Crystal record: BaSrSn4 (P2/m)

This crystal was derived from BaSi2 (P-3m1) by replacing 50% of the Ba by Sr in an ordered pattern, then replacing Si by Sn.

Method
We optimised the atoms and lattice with plane-wave r2SCAN in VASP, keeping the symmetry. For comparison we relaxed it with PBEsol (GPAW) and the machine-learned potential SevenNet-0.

Computing times, on virtual CPUs of a shared Intel Xeon server
Method | k-points | One run
r2SCAN (VASP) | 6×8×5 | not given
r2SCAN (GPAW) | 6×8×5 | 3.3 min on 8 CPUs
PBEsol (GPAW) | 6×8×5 | 2.7 min on 4 CPUs
SevenNet-0 | n/a | under 1 s on 1 CPU
One run is the wall time to compute the 6-atom cell from scratch, at fixed geometry with those k-points, plus any analysis of its bands, orbitals and charges, which differs between methods.

The density of states is a broadened average over interpolated bands, and can be 20% or more from the value at the Fermi level itself.

Structure
The crystal is monoclinic (P2/m). Its primitive cell in extended XYZ format, in Å:
6
Lattice="0 0.0134 5.5533 -4.65 0 0 0 -8.0205 -0.0159" pbc="T T T"
Sn 0 -5.385 2.235
Sn -2.325 -1.284 2.11
Sn -2.325 -6.723 3.427
Sn 0 -2.622 3.302
Sr 0 0 0
Ba -2.325 -4.01 -0.008

Stability
At 0 K, SevenNet-0 finds a vibration that is very soft or unstable.

Properties
Method | Formation energy (eV/atom) | Volume per atom (Å³) | Bulk modulus (GPa) | Density of states at E_F (states/eV per atom)
r2SCAN | −0.646 | 34.52 | n/a | 0.06
PBEsol | −0.590 | 33.16 | n/a | 0.11
SevenNet-0 | −0.581 | 34.92 | 27 | n/a

It has no band gap in r2SCAN.